Relaxed structures: K2PdC2

Biaxial strain was applied to K2PdC2 in the (10-10) plane. Positive strain is tensile. Indices refer to the conventional cell of the ordered crystal (P-3m1). The atoms and the rest of the lattice relaxed, so that the only stress is the imposed one.

K2PdC2 (P-3m1), relaxed in PBE (CP2K):
{"group": "P-3m1", "cell": {"a": 5.201, "c": 5.296}, "sites": [["C", "2c", 0, 0, 0.3796], ["K", "2d", "1/3", "2/3", 0.2786], ["Pd", "1a", 0, 0, 0]]}

K2PdC2 (P-3m1), -0.75% biaxial strain in the (10-10) plane, relaxed in PBEsol (VASP):
{"group": "C2/m", "cell": {"a": 8.879, "b": 5.054, "c": 5.185, "beta": 90.74}, "sites": [["C", "4i", 0.0006, 0, 0.3777], ["K", "4i", 0.167, 0.5, 0.7189], ["Pd", "2a", 0, 0, 0]]}

K2PdC2 (P-3m1), -1.5% biaxial strain in the (10-10) plane, relaxed in PBEsol (VASP):
{"group": "C2/m", "cell": {"a": 8.951, "b": 5.016, "c": 5.147, "beta": 91.99}, "sites": [["C", "4i", 0.0014, 0, 0.3772], ["K", "4i", 0.1672, 0.5, 0.7177], ["Pd", "2a", 0, 0, 0]]}

K2PdC2 (P-3m1), -1.5% biaxial strain in the (10-10) plane, relaxed in r2SCAN (GPAW):
{"group": "C2/m", "cell": {"a": 8.977, "b": 5.033, "c": 5.175, "beta": 91.65}, "sites": [["C", "4i", 0.0013, 0, 0.3786], ["K", "4i", 0.1675, 0.5, 0.7143], ["Pd", "2a", 0, 0, 0]]}

K2PdC2 (P-3m1), -1.5% biaxial strain in the (10-10) plane, relaxed in PBE (CP2K):
{"group": "C2/m", "cell": {"a": 9.136, "b": 5.123, "c": 5.216, "beta": 91.71}, "sites": [["C", "4i", 0.0012, 0, 0.3784], ["K", "4i", 0.1669, 0.5, 0.7195], ["Pd", "2a", 0, 0, 0]]}

K2PdC2 (P-3m1), -2.25% biaxial strain in the (10-10) plane, relaxed in PBEsol (VASP):
{"group": "C2/m", "cell": {"a": 9.077, "b": 4.978, "c": 5.112, "beta": 94.82}, "sites": [["C", "4i", 0.003, 0, 0.377], ["K", "4i", 0.1669, 0.5, 0.7164], ["Pd", "2a", 0, 0, 0]]}

K2PdC2 (P-3m1), -2.25% biaxial strain in the (10-10) plane, relaxed in r2SCAN (GPAW):
{"group": "C2/m", "cell": {"a": 9.088, "b": 4.995, "c": 5.138, "beta": 94.28}, "sites": [["C", "4i", 0.0028, 0, 0.3783], ["K", "4i", 0.1673, 0.5, 0.713], ["Pd", "2a", 0, 0, 0]]}

K2PdC2 (P-3m1), -2.25% biaxial strain in the (10-10) plane, relaxed in PBE (CP2K):
{"group": "C2/m", "cell": {"a": 9.259, "b": 5.084, "c": 5.18, "beta": 94.45}, "sites": [["C", "4i", 0.0027, 0, 0.3782], ["K", "4i", 0.1665, 0.5, 0.7184], ["Pd", "2a", 0, 0, 0]]}

K2PdC2 (P-3m1), -2.25% biaxial strain in the (10-10) plane, other dimensions held, relaxed in PBEsol (VASP):
{"group": "C2/m", "cell": {"a": 8.82, "b": 4.978, "c": 5.108, "beta": 90.0}, "sites": [["C", "4i", 0.0008, 0, 0.6235], ["K", "4i", 0.1677, 0.5, 0.284], ["Pd", "2a", 0, 0, 0]]}

K2PdC2 (P-3m1), -2.25% biaxial strain in the (10-10) plane, other dimensions held, relaxed in r2SCAN (GPAW):
{"group": "C2/m", "cell": {"a": 8.851, "b": 4.995, "c": 5.136, "beta": 90.0}, "sites": [["C", "4i", 0.0008, 0, 0.6221], ["K", "4i", 0.1678, 0.5, 0.2876], ["Pd", "2a", 0, 0, 0]]}

K2PdC2 (P-3m1), -2.25% biaxial strain in the (10-10) plane, other dimensions held, relaxed in PBE (CP2K):
{"group": "C2/m", "cell": {"a": 9.009, "b": 5.084, "c": 5.176, "beta": 90.0}, "sites": [["C", "4i", 0.0007, 0, 0.6222], ["K", "4i", 0.1675, 0.5, 0.2823], ["Pd", "2a", 0, 0, 0]]}
